Relaxed structures: SiO2

One point defect at a time was put into SiO2: O vacancy (site 1 of 2); O vacancy (site 2 of 2); Si vacancy. The perfect cell has 36 atoms. Its lattice was held, and the atoms relaxed.

A neutral O vacancy (site 1 of 2) in SiO2 (P6322), 36-atom cell, relaxed in PBEsol (VASP):
35
Lattice="0 0 8.6021 0 8.7939 0 -7.6157 -4.3969 0" pbc="T T T"
O -3.913 -2.017 0
O -6.25 2.032 0
O -0.43 4.426 0.11
O -5.309 4.514 0.226
O -2.528 0.258 0.308
Si -0.32 2.829 0.428
Si -2.543 -1.342 0.56
Si -5.04 2.953 0.577
O -0.131 2.663 2.048
O -4.935 2.719 2.181
O -2.442 7.208 2.162
Si -0.03 2.879 3.657
Si -5.033 2.876 3.793
Si -2.521 7.315 3.779
O -7.242 0.007 4.048
O -4.684 4.405 4.186
O -6.55 -2.527 4.302
O -4.012 -1.845 4.301
O -2.152 0.013 4.3
O -6.533 2.522 4.301
O -1.482 2.567 4.301
O -1.473 6.259 4.416
O -4 1.878 4.554
Si -7.589 1.4 4.809
Si -5.074 5.841 4.823
Si -2.478 1.466 4.945
O -7.503 1.237 6.421
O -5.021 5.719 6.44
O -2.241 1.445 6.554
Si -5.182 -2.865 8.042
Si -0.038 5.841 8.025
Si -2.29 1.692 8.174
O -6.575 -2.079 8.294
O -1.255 6.855 8.376
O -3.618 2.585 8.492

A neutral O vacancy (site 2 of 2) in SiO2 (P6322), 36-atom cell, relaxed in PBEsol (VASP):
{"group": "P321", "cell": {"a": 8.794, "c": 8.602}, "sites": [["O", "2d", "1/3", "2/3", 0.0034], ["O", "3f", 0, 0.298, 0.5], ["O", "6g", 0.0474, 0.1911, 0.2174], ["O", "6g", 0.1429, 0.5216, 0.2608], ["O", "6g", 0.1929, 0.4745, 0.7464], ["Si", "2c", 0, 0, 0.1452], ["Si", "2d", "1/3", "2/3", 0.1931], ["Si", "2d", "1/3", "2/3", 0.8136], ["Si", "6g", 0.0005, 0.323, 0.6887]]}
